Relaxed structures: La6GeBi2Te3

One point defect at a time was put into La6GeBi2Te3: Ge-on-Te antisite (site 2 of 2); Ge-on-Bi antisite. The perfect cell has 36 atoms. Its lattice was held, and the atoms relaxed.

A neutral Ge-on-Te antisite (site 2 of 2) in La6GeBi2Te3 (C2/m), 36-atom cell, relaxed in r2SCAN:
36
Lattice="2.0947 4.5996 -9.0281 10.0553 6.8994 -0.0113 10.0553 -6.8994 -0.0113" pbc="T T T"
Ge 12.156 -2.292 -9.036
Ge 12.175 2.299 -9.033
La 15.348 2.299 -8.282
La 5.07 4.598 -8.307
La 15.124 6.901 -8.316
Ge 18.486 2.3 -7.55
Te 8.397 4.593 -7.557
Te 8.391 0.008 -7.535
La 11.673 0.001 -6.986
La 11.674 4.597 -6.99
La 11.528 9.198 -6.977
Bi 14.791 -0.002 -6.028
Bi 4.702 2.301 -6.023
Bi 14.794 4.602 -6.025
La 18.007 4.465 -5.377
La 7.955 7.022 -5.386
La 7.904 2.302 -5.251
Te 11.108 -2.291 -4.506
Te 11.095 2.304 -4.526
Te 11.108 6.887 -4.511
La 14.29 -2.294 -3.793
La 4.235 -0.002 -3.78
La 14.29 2.298 -3.792
Bi 7.416 4.642 -3.075
Bi 7.408 -0.006 -3.029
Bi 17.452 2.262 -2.991
La 10.535 -4.605 -2.058
La 10.532 0.003 -2.061
La 10.524 4.607 -2.059
Te 13.797 0.009 -1.516
Te 3.744 2.293 -1.508
Te 13.814 4.596 -1.503
La 7.092 -2.302 -0.739
La 7.011 2.414 -0.66
La 17.058 -0.107 -0.648
Ge 10.06 2.293 -0.014

A neutral Ge-on-Te antisite (site 2 of 2) in La6GeBi2Te3 (C2/m), 36-atom cell, relaxed in PBEsol:
36
Lattice="2.0357 4.5322 -8.8804 9.8787 6.7984 0.0136 9.8787 -6.7984 0.0136" pbc="T T T"
Ge 11.946 2.266 -8.857
La 4.989 4.535 -8.17
La 14.865 6.796 -8.153
La 15.051 2.266 -8.121
Te 8.216 -0.002 -7.396
Ge 18.132 2.266 -7.391
Te 8.223 4.535 -7.423
La 11.43 -0.005 -6.822
La 11.432 4.535 -6.828
La 11.307 9.063 -6.823
Bi 14.51 -0.001 -5.895
Bi 4.596 2.268 -5.919
Bi 14.513 4.535 -5.89
La 7.801 6.903 -5.277
La 7.758 2.27 -5.172
La 17.676 4.415 -5.237
Te 10.897 -2.262 -4.411
Te 10.886 2.27 -4.43
Te 10.896 6.792 -4.417
La 14.017 -2.261 -3.684
La 4.137 0 -3.696
La 14.018 2.264 -3.681
Bi 7.275 -0.006 -2.964
Bi 7.284 4.575 -3.011
Bi 17.142 2.227 -2.898
La 10.367 -4.537 -2.022
La 10.366 0.003 -2.025
La 10.358 4.539 -2.026
Te 13.563 0.005 -1.451
Te 3.686 2.263 -1.468
Te 13.581 4.529 -1.439
La 6.946 -2.27 -0.695
La 16.745 -0.093 -0.603
La 6.876 2.367 -0.646
Ge 0.009 0.007 0.001
Ge 9.886 2.26 0.008

A neutral Ge-on-Bi antisite in La6GeBi2Te3 (C2/m), 36-atom cell, relaxed in r2SCAN:
36
Lattice="2.0947 4.5996 -9.0281 10.0553 6.8994 -0.0113 10.0553 -6.8994 -0.0113" pbc="T T T"
La 15.134 2.295 -8.327
La 5.082 4.609 -8.317
La 15.147 6.893 -8.318
Te 18.453 2.335 -7.585
Te 8.388 -0.04 -7.497
Te 8.392 4.605 -7.534
La 11.661 -0.001 -6.993
La 11.655 4.585 -6.991
La 11.66 9.211 -6.999
Bi 14.8 0.003 -6.029
Bi 4.755 2.302 -6.017
Bi 14.794 4.596 -6.028
La 7.951 2.297 -5.259
La 7.909 7.031 -5.154
La 17.958 4.476 -5.149
Te 11.107 -2.296 -4.534
Te 11.155 2.297 -4.515
Te 11.107 6.898 -4.54
La 14.281 -2.295 -3.791
La 4.222 -0.003 -3.779
La 14.461 2.3 -3.734
Bi 7.4 0 -3.011
Ge 17.474 2.299 -3.023
Bi 7.408 4.599 -3.028
La 10.421 -4.599 -2.126
La 10.54 -0.003 -2.073
La 10.543 4.603 -2.075
Te 13.803 -0.004 -1.505
Te 3.713 2.301 -1.514
Te 13.806 4.601 -1.501
La 7.058 -2.413 -0.81
La 17.118 0.107 -0.84
La 7.049 2.302 -0.724
Ge 10.05 -2.301 -0.017
Ge 10.046 2.299 -0.015
Ge 10.055 6.901 -0.021

A neutral Ge-on-Bi antisite in La6GeBi2Te3 (C2/m), 36-atom cell, relaxed in PBEsol:
36
Lattice="2.0357 4.5322 -8.8804 9.8787 6.7984 0.0136 9.8787 -6.7984 0.0136" pbc="T T T"
La 14.872 2.263 -8.164
La 4.995 4.54 -8.177
La 14.883 6.792 -8.155
Te 8.213 -0.047 -7.357
Te 18.103 2.308 -7.428
Te 8.217 4.539 -7.396
La 11.422 -0.004 -6.831
La 11.418 4.52 -6.832
La 11.423 9.075 -6.838
Bi 14.521 0.003 -5.898
Bi 4.656 2.267 -5.908
Bi 14.515 4.529 -5.896
La 7.809 2.26 -5.165
La 7.765 6.923 -5.078
La 17.636 4.419 -5.041
Te 10.9 -2.263 -4.435
Te 10.958 2.262 -4.416
Te 10.901 6.797 -4.442
La 14.013 -2.26 -3.683
La 4.131 -0.004 -3.695
La 14.179 2.267 -3.631
Bi 7.276 4.534 -2.967
Bi 7.267 -0.003 -2.941
Ge 17.163 2.266 -2.931
La 10.253 -4.532 -2.085
La 10.368 -0.002 -2.034
La 10.372 4.536 -2.038
Te 3.645 2.268 -1.478
Te 13.566 -0.003 -1.445
Te 13.568 4.533 -1.439
La 6.909 -2.372 -0.762
La 16.794 0.098 -0.776
La 6.896 2.272 -0.693
Ge 9.873 -2.268 0.009
Ge 9.867 2.267 0.008
Ge 9.878 6.799 0.004
